Trigonal K5HCl4 from first principles

K5HCl4 was built from Li5HF4 (R-3m) by replacing Li by K, then replacing F by Cl.

Method
VASP relaxed the cell in HSE06, with PBE PAW potentials (H, Cl, K_sv), a 520 eV cutoff, Gaussian smearing of 0.02 eV, 25% exact exchange screened at 0.2 1/Å, and energies, forces and stresses corrected to twice the k-points along each axis by r2SCAN's change. That geometry also served for HLE17 (VASP). A copy was also relaxed with r2SCAN (VASP) and the machine-learned potential PET-MAD-S 1.6.

Computing times, on virtual CPUs of a shared Intel Xeon server
Method | k-points | One run
HSE06 (VASP) | 4×4×4 | 16 min on 16 CPUs
r2SCAN (VASP) | 7×7×7 | 4.2 min on 8 CPUs
HLE17 (VASP) | 7×7×7 | 54 min on 4 CPUs
LAK (VASP) | 7×7×7 | 61 min on 4 CPUs
DSH (VASP) | 4×4×4 | 17 min on 16 CPUs
PET-MAD-S 1.6 | n/a | under 1 s on 1 CPU
One run is the wall time to compute the 10-atom cell from scratch, at fixed geometry with those k-points, plus any analysis of its bands, orbitals and charges, which differs between methods. One run of DSH (VASP) leaves out the run for its permittivity. Semilocal runs correct the energies, forces and stresses of HSE06 (VASP) for a coarse k-mesh, and a single run's time leaves them out.

HLE17 is the meta-GGA TPSS with its exchange raised by a quarter and its correlation halved, for band gaps. The HSE06 k-mesh is coarse, which can put its gap about 0.05 eV off.

Structure
data_K5HCl4
_symmetry_space_group_name_H-M 'R-3m'
_symmetry_Int_Tables_number 166
_cell_length_a 4.41
_cell_length_b 4.41
_cell_length_c 54.096
_cell_angle_alpha 90
_cell_angle_beta 90
_cell_angle_gamma 120
loop_
_atom_site_label
_atom_site_fract_x
_atom_site_fract_y
_atom_site_fract_z
H1 0 0 0.5
K1 0 0 0
K2 0 0 0.1957
K3 0 0 0.4022
Cl1 0 0 0.1033
Cl2 0 0 0.2989

Properties
Property | Method and value
Band gap (eV) | HSE06 gives 4.50, r2SCAN gives 4.04, HLE17 gives 4.95
Formation energy (eV/atom) | HSE06 gives −1.686, r2SCAN gives −1.829, PET-MAD-S 1.6 gives −1.860
Volume per atom (Å³) | HSE06 gives 30.37, r2SCAN gives 29.61, PET-MAD-S 1.6 gives 29.61
Bulk modulus (GPa) | PET-MAD-S 1.6 gives 18
Harmonic-mean electron mass (m_e) | r2SCAN gives 0.474
Harmonic-mean hole mass (m_e) | r2SCAN gives 5.59

In HSE06 the gap is indirect. The hybrid DSH in the program VASP disagrees on the band gap, giving 6.89 eV.

Stability
At 0 K, local-orbital PBEsol in the program SIESTA finds no imaginary vibration at the zone centre.